Relaxed structures: SnSe

In SnSe, a fraction x of the Sn atoms was replaced by Ge. Every composition used one cell of 8 atoms with 4 of these sites, and the atoms and the lattice relaxed.

Sn3GeSe4 (Pm-3m), unstable to distortion according to a learned potential, relaxed in rev-vdW-DF2 (VASP):
{"group": "Pm-3m", "cell": {"a": 5.931}, "sites": [["Ge", "1b", 0.5, 0.5, 0.5], ["Se", "1a", 0, 0, 0], ["Se", "3c", 0, 0.5, 0.5], ["Sn", "3d", 0, 0, 0.5]]}

SnGeSe2 (P4/mmm), relaxed in rev-vdW-DF2 (VASP):
{"group": "P4/mmm", "cell": {"a": 4.131, "c": 5.834}, "sites": [["Ge", "1d", 0.5, 0.5, 0.5], ["Se", "1b", 0, 0, 0.5], ["Se", "1c", 0.5, 0.5, 0], ["Sn", "1a", 0, 0, 0]]}

SnGe3Se4 (Pm-3m), unstable to distortion according to a learned potential, relaxed in rev-vdW-DF2 (VASP):
{"group": "Pm-3m", "cell": {"a": 5.743}, "sites": [["Ge", "3c", 0, 0.5, 0.5], ["Se", "1b", 0.5, 0.5, 0.5], ["Se", "3d", 0, 0, 0.5], ["Sn", "1a", 0, 0, 0]]}

GeSe (Fm-3m), relaxed in rev-vdW-DF2 (VASP):
{"group": "Fm-3m", "cell": {"a": 5.627}, "sites": [["Ge", "4b", 0, 0, 0.5], ["Se", "4a", 0, 0, 0]]}
